Relaxed structures: LaRh6Ge4

In LaRh6Ge4, every La atom was replaced by Y or Nd. Each began in the structure of LaRh6Ge4, and the atoms and the lattice relaxed within its symmetry.

LaRh6Ge4 (P-6m2), relaxed in r2SCAN (VASP):
{"group": "P-6m2", "cell": {"a": 7.178, "c": 3.886}, "sites": [["Ge", "1c", "1/3", "2/3", 0], ["Ge", "3k", 0.4003, 0.2001, 0.5], ["La", "1a", 0, 0, 0], ["Rh", "3j", 0.5329, 0.0657, 0], ["Rh", "3k", 0.2011, 0.4022, 0.5]]}

LaRh6Ge4 (P-6m2), relaxed in PBEsol (VASP):
{"group": "P-6m2", "cell": {"a": 7.139, "c": 3.859}, "sites": [["Ge", "1c", "1/3", "2/3", 0], ["Ge", "3k", 0.3993, 0.1996, 0.5], ["La", "1a", 0, 0, 0], ["Rh", "3j", 0.533, 0.066, 0], ["Rh", "3k", 0.2012, 0.4024, 0.5]]}

YRh6Ge4 (P-6m2), relaxed in PBEsol (VASP):
{"group": "P-6m2", "cell": {"a": 7.115, "c": 3.801}, "sites": [["Ge", "1c", "1/3", "2/3", 0], ["Ge", "3k", 0.3937, 0.1968, 0.5], ["Rh", "3j", 0.5334, 0.0667, 0], ["Rh", "3k", 0.1992, 0.3984, 0.5], ["Y", "1a", 0, 0, 0]]}

NdRh6Ge4 (P-6m2), relaxed in PBEsol (VASP):
{"group": "P-6m2", "cell": {"a": 7.124, "c": 3.841}, "sites": [["Ge", "1c", "1/3", "2/3", 0], ["Ge", "3k", 0.3966, 0.1983, 0.5], ["Nd", "1a", 0, 0, 0], ["Rh", "3j", 0.5332, 0.0664, 0], ["Rh", "3k", 0.2008, 0.4017, 0.5]]}
